Relaxed structures: ZrSiO4

The amount of Ir in ZrSiO4 was varied, by putting it in place of one Si atom in cells of 48 and 24 atoms. In each cell the atoms and the lattice relaxed.

Ir substituting for Si in ZrSiO4 (I41/a), 12.5% Ir, spin-polarized, relaxed in r2SCAN (VASP):
48
Lattice="4.7954 4.6837 0 4.8943 -4.7825 0 0.0495 -4.7331 -10.5183" pbc="T T T"
Si 2.51 -7.119 -10.485
Si 2.44 -2.4 -10.485
O 3.755 -7.888 -9.694
O 6.088 -6.413 -9.694
O 3.696 -3.151 -9.693
O 6.049 -1.685 -9.693
O 3.73 -5.518 -8.693
O 1.219 -4.001 -8.693
O 6.067 -4.046 -8.705
O 3.678 -0.789 -8.705
Zr 4.922 -7.151 -7.933
Si 2.475 -4.76 -7.907
Si 7.32 -4.809 -7.939
Zr 4.872 -2.418 -7.885
O 6.559 -6.018 -7.093
O 3.218 -3.55 -7.055
O 8.08 -3.6 -7.093
O 6.527 -1.286 -7.055
O 4.138 -5.954 -6.092
O 5.67 -3.542 -6.103
O 4.075 -1.294 -6.103
O 5.607 1.118 -6.092
Si 4.912 -4.75 -5.286
Zr 7.396 -2.503 -5.302
Zr 2.349 -2.332 -5.302
Si 4.832 -0.086 -5.286
O 6.099 -5.523 -4.483
O 3.646 0.687 -4.483
O 3.814 -3.86 -4.373
O 5.931 -0.976 -4.373
O 6.551 -3.209 -3.48
O 3.194 -1.627 -3.48
O 8.52 -1.641 -3.481
O 6.02 1.489 -3.481
Ir 4.872 -2.418 -3.056
Si 4.823 2.315 -2.672
Zr 7.27 -0.076 -2.569
Zr 2.425 -0.027 -2.561
O 4.1 -3.719 -1.798
O 0.776 -1.177 -1.801
O 5.645 -1.117 -1.798
O 4.075 1.124 -1.801
O 3.213 -1.168 -0.777
O 8.026 -1.234 -0.802
O 1.638 1.114 -0.777
O 6.514 1.082 -0.802
Zr 0.003 -0.011 -0.019
Zr 4.848 -0.042 -0.019

Ir substituting for Si in ZrSiO4 (I41/a), 12.5% Ir, spin-polarized, relaxed in PBEsol (VASP):
48
Lattice="4.7878 4.6695 0 4.8975 -4.7792 0 0.0549 -4.7244 -10.4503" pbc="T T T"
Si 2.515 -7.108 -10.411
Si 2.443 -2.399 -10.411
O 3.764 -7.893 -9.62
O 6.092 -6.394 -9.62
O 3.703 -3.163 -9.617
O 6.043 -1.674 -9.617
O 6.063 -4.031 -8.66
O 3.683 -0.806 -8.66
O 3.74 -5.526 -8.647
O 1.218 -3.981 -8.647
Zr 4.928 -7.143 -7.875
Si 2.479 -4.754 -7.865
Si 7.322 -4.809 -7.899
Zr 4.873 -2.419 -7.834
O 6.555 -6.015 -7.037
O 8.089 -3.602 -7.037
O 3.229 -3.547 -6.995
O 6.517 -1.291 -6.995
O 4.138 -5.956 -6.065
O 5.68 -3.538 -6.071
O 4.066 -1.299 -6.071
O 5.608 1.118 -6.065
Zr 7.39 -2.504 -5.27
Zr 2.356 -2.334 -5.27
Si 4.917 -4.751 -5.248
Si 4.829 -0.087 -5.248
O 6.108 -5.529 -4.435
O 3.638 0.692 -4.435
O 3.819 -3.841 -4.334
O 5.927 -0.996 -4.334
O 6.553 -3.207 -3.455
O 3.193 -1.631 -3.455
O 8.513 -1.632 -3.476
O 6.021 1.464 -3.476
Ir 4.873 -2.419 -3.048
Si 4.818 2.305 -2.667
Zr 7.267 -0.084 -2.551
Zr 2.424 -0.029 -2.546
O 4.101 -3.708 -1.783
O 0.782 -1.173 -1.781
O 5.645 -1.13 -1.783
O 4.067 1.114 -1.781
O 3.217 -1.162 -0.777
O 8.031 -1.237 -0.809
O 1.631 1.104 -0.777
O 6.502 1.069 -0.809
Zr 4.845 -0.051 -0.023
Zr 0.003 -0.008 -0.023

Ir substituting for Si in ZrSiO4 (I41/a), 12.5% Ir, spin-polarized, relaxed in N12 (VASP):
48
Lattice="4.7537 4.6421 0 4.8545 -4.7428 0 0.0504 -4.6924 -10.4322" pbc="T T T"
Si 2.489 -7.059 -10.395
Si 2.421 -2.38 -10.395
O 3.725 -7.826 -9.615
O 6.04 -6.356 -9.615
O 3.667 -3.129 -9.613
O 5.997 -1.668 -9.613
O 3.7 -5.477 -8.619
O 1.211 -3.962 -8.619
O 6.017 -4.009 -8.632
O 3.647 -0.788 -8.632
Zr 4.883 -7.091 -7.867
Si 7.259 -4.77 -7.878
Si 2.455 -4.719 -7.844
Zr 4.832 -2.398 -7.821
O 6.504 -5.967 -7.037
O 8.015 -3.572 -7.037
O 3.195 -3.522 -6.999
O 6.469 -1.275 -6.999
O 5.624 -3.515 -6.052
O 4.04 -1.282 -6.052
O 4.1 -5.905 -6.04
O 5.565 1.109 -6.04
Zr 7.331 -2.485 -5.261
Zr 2.333 -2.312 -5.261
Si 4.87 -4.713 -5.243
Si 4.794 -0.084 -5.243
O 6.046 -5.485 -4.451
O 3.618 0.688 -4.451
O 3.784 -3.826 -4.339
O 5.881 -0.971 -4.339
O 6.492 -3.19 -3.453
O 3.172 -1.606 -3.453
O 8.445 -1.628 -3.449
O 5.973 1.473 -3.449
Ir 4.832 -2.398 -3.034
Si 4.782 2.294 -2.652
Zr 7.209 -0.077 -2.547
Zr 2.405 -0.027 -2.539
O 4.067 -3.686 -1.787
O 0.769 -1.166 -1.789
O 5.598 -1.111 -1.787
O 4.041 1.111 -1.789
O 3.185 -1.157 -0.763
O 7.961 -1.226 -0.792
O 1.624 1.103 -0.763
O 6.457 1.071 -0.792
Zr 0.003 -0.01 -0.018
Zr 4.806 -0.044 -0.018

Ir substituting for Si in ZrSiO4 (I41/a), 25% Ir, spin-polarized, relaxed in r2SCAN (VASP):
24
Lattice="-2.4254 -2.3151 -5.2424 2.4254 2.3151 -5.2424 5.0472 -4.8265 0" pbc="T T T"
Si 2.516 -2.428 -10.453
O 1.292 -1.651 -9.681
O 3.624 -3.34 -9.561
O -0.778 -0.75 -8.692
Zr 4.998 -2.462 -7.765
Zr 0.049 -2.364 -7.835
O 3.353 -3.5 -6.985
O 1.715 -1.232 -7.041
O 0.875 -3.562 -6.029
O 5.809 -3.61 -6.043
O 4.187 -1.315 -6.043
O -0.776 -1.166 -6.029
Zr 2.435 -2.357 -5.287
Si 5.055 -4.812 -5.21
O 1.231 -0.762 -4.439
O 3.947 -3.9 -4.318
O 1.276 -3.203 -3.447
O 3.301 -1.663 -3.449
O -1.178 -1.525 -3.447
Ir 4.998 -2.462 -3.031
Si 0.049 -2.364 -2.692
O 0.809 -1.181 -1.798
O 4.218 -3.74 -1.742
Zr 0.088 -0.057 -0.044

Ir substituting for Si in ZrSiO4 (I41/a), 25% Ir, spin-polarized, relaxed in PBEsol (VASP):
24
Lattice="-2.4192 -2.3036 -5.2084 2.4192 2.3036 -5.2084 5.0528 -4.8219 0" pbc="T T T"
Si 2.519 -2.417 -10.376
O 1.291 -1.633 -9.598
O 3.632 -3.354 -9.492
O -0.777 -0.746 -8.632
Zr 0.054 -2.357 -7.779
Zr 4.999 -2.465 -7.714
O 1.712 -1.231 -6.987
O 3.358 -3.505 -6.935
O 5.816 -3.609 -6.01
O 0.884 -3.54 -6
O 4.182 -1.32 -6.01
O -0.777 -1.174 -6
Zr 2.447 -2.357 -5.258
Si 0.007 0.006 -5.168
O 1.235 -0.778 -4.389
O 3.948 -3.879 -4.284
O 1.289 -3.217 -3.441
O 3.303 -1.665 -3.424
O -1.181 -1.498 -3.441
Ir 4.999 -2.465 -3.024
Si 0.054 -2.357 -2.694
O 0.814 -1.18 -1.778
O 4.221 -3.728 -1.727
Zr 0.079 -0.053 -0.049

Ir substituting for Si in ZrSiO4 (I41/a), 25% Ir, spin-polarized, relaxed in N12 (VASP):
24
Lattice="-2.4035 -2.2939 -5.2003 2.4035 2.2939 -5.2003 5.007 -4.7878 0" pbc="T T T"
Si 2.498 -2.405 -10.366
O 1.284 -1.631 -9.605
O 3.596 -3.316 -9.485
O -0.776 -0.75 -8.623
Zr 0.05 -2.344 -7.77
Zr 4.957 -2.444 -7.702
O 1.702 -1.223 -6.988
O 3.326 -3.472 -6.932
O 5.761 -3.584 -5.991
O 0.871 -3.528 -5.975
O 4.153 -1.304 -5.991
O -0.771 -1.16 -5.975
Si 5.013 -4.776 -5.166
Zr 2.418 -2.336 -5.245
O 1.219 -0.763 -4.405
O 3.915 -3.866 -4.285
O 1.27 -3.178 -3.417
O 3.279 -1.644 -3.422
O -1.17 -1.509 -3.417
Ir 4.957 -2.444 -3.009
Si 0.05 -2.344 -2.675
O 0.801 -1.171 -1.787
O 4.184 -3.709 -1.732
Zr 0.085 -0.058 -0.045
